Relaxed structures: ScNbB2

Films of ScNbB2 with (100) faces were cut to different thicknesses. Each has the bulk's composition, and bare surfaces. Indices refer to the conventional cell of the ordered crystal (Pmn21). The in-plane lattice was held at the bulk's, and all atoms relaxed.

The (100) surface of ScNbB2 (Pmn21), 4.7 Å film, relaxed in PBE:
12
Lattice="6.4772 0 0 0 4.775 0 0 0 16.1629" pbc="T T F"
Sc 0.525 1.931 6.342
Nb 3.683 0.374 6.569
B 4.526 2.742 6.644
B 1.549 4.5 6.617
B 1.86 0.598 8.081
B 4.953 1.813 8.081
Nb 2.758 2.977 8.081
Sc 6.047 4.169 8.081
B 4.526 2.742 9.519
B 1.549 4.5 9.545
Nb 3.683 0.374 9.594
Sc 0.525 1.931 9.82

The (100) surface of ScNbB2 (Pmn21), 6.3 Å film, relaxed in PBE:
16
Lattice="6.4772 0 0 0 4.775 0 0 0 17.7443" pbc="T T F"
Sc 0.542 1.912 6.336
Nb 3.649 0.393 6.52
B 4.51 2.762 6.596
B 1.536 4.461 6.639
Sc 6.019 4.178 8.028
B 1.875 0.529 8.103
B 4.947 1.909 8.061
Nb 2.776 2.956 8.098
Nb 3.701 0.569 9.646
B 4.602 2.917 9.641
Sc 0.458 1.79 9.716
B 1.53 4.297 9.684
B 1.967 0.375 11.148
B 4.941 2.074 11.106
Nb 2.828 2.78 11.224
Sc 5.936 4.299 11.409

The (100) surface of ScNbB2 (Pmn21), 7.9 Å film, relaxed in PBE:
20
Lattice="6.4772 0 0 0 4.775 0 0 0 19.3257" pbc="T T F"
Sc 0.545 1.919 6.317
Nb 3.656 0.398 6.537
B 4.517 2.719 6.604
B 1.532 4.476 6.631
Sc 6.018 4.175 8.007
B 1.872 0.552 8.102
B 4.957 1.876 8.082
Nb 2.799 2.985 8.057
Nb 3.698 0.534 9.663
Sc 0.475 1.823 9.663
B 4.596 2.799 9.663
B 1.528 4.394 9.663
B 1.872 0.552 11.224
B 4.957 1.876 11.244
Nb 2.799 2.985 11.269
Sc 6.018 4.175 11.318
B 4.517 2.719 12.721
B 1.532 4.476 12.694
Nb 3.656 0.398 12.789
Sc 0.545 1.919 13.009

The (100) surface of ScNbB2 (Pmn21), 9.5 Å film, relaxed in PBE:
24
Lattice="6.4772 0 0 0 4.775 0 0 0 20.9071" pbc="T T F"
Sc 0.544 1.921 6.304
Nb 3.658 0.404 6.55
B 4.521 2.725 6.596
B 1.533 4.48 6.631
Sc 6.014 4.175 8.009
B 1.873 0.533 8.112
B 4.948 1.886 8.083
Nb 2.801 2.975 8.074
Nb 3.681 0.563 9.636
Sc 0.468 1.811 9.652
B 4.613 2.821 9.656
B 1.516 4.356 9.669
B 4.961 1.969 11.238
B 1.865 0.433 11.251
Nb 2.796 2.951 11.271
Sc 6.009 4.198 11.255
Nb 3.676 0.588 12.833
B 4.604 2.92 12.795
B 1.529 4.274 12.824
Sc 0.463 1.787 12.898
B 1.956 0.337 14.311
B 4.944 2.093 14.276
Nb 2.819 2.791 14.357
Sc 5.933 4.309 14.603
